Relaxed structures: Mg3As2

In Mg3As2, one As atom in 12 was replaced by Si or Te. All runs used one cell of 30 atoms, in which the atoms and the lattice relaxed.

Si substituting for As in Mg3As2 (P-3m1), 1 in 12, relaxed in PBEsol (VASP):
{"group": "P31m", "cell": {"a": 7.408, "c": 13.271}, "sites": [["As", "1a", 0, 0, 0.3842], ["As", "2b", "1/3", "2/3", 0.3865], ["As", "2b", "1/3", "2/3", 0.885], ["As", "3c", 0, 0.6653, 0.1144], ["As", "3c", 0, 0.6671, 0.614], ["Mg", "1a", 0, 0, 0.1749], ["Mg", "1a", 0, 0, 0.6829], ["Mg", "2b", "1/3", "2/3", 0.1769], ["Mg", "2b", "1/3", "2/3", 0.679], ["Mg", "3c", 0, 0.3304, 0.5008], ["Mg", "3c", 0, 0.3321, 0.9954], ["Mg", "3c", 0, 0.6663, 0.3215], ["Mg", "3c", 0, 0.6711, 0.8242], ["Si", "1a", 0, 0, 0.8924]]}

Te substituting for As in Mg3As2 (P-3m1), 1 in 12, relaxed in PBEsol (VASP):
{"group": "P31m", "cell": {"a": 7.452, "c": 13.489}, "sites": [["As", "1a", 0, 0, 0.6132], ["As", "2b", "1/3", "2/3", 0.1139], ["As", "2b", "1/3", "2/3", 0.6138], ["As", "3c", 0, 0.3307, 0.8822], ["As", "3c", 0, 0.3347, 0.3869], ["Mg", "1a", 0, 0, 0.3333], ["Mg", "1a", 0, 0, 0.8184], ["Mg", "2b", "1/3", "2/3", 0.3266], ["Mg", "2b", "1/3", "2/3", 0.8166], ["Mg", "3c", 0, 0.3328, 0.6773], ["Mg", "3c", 0, 0.3543, 0.1861], ["Mg", "3c", 0, 0.6433, 0.9909], ["Mg", "3c", 0, 0.6638, 0.5033], ["Te", "1a", 0, 0, 0.1133]]}
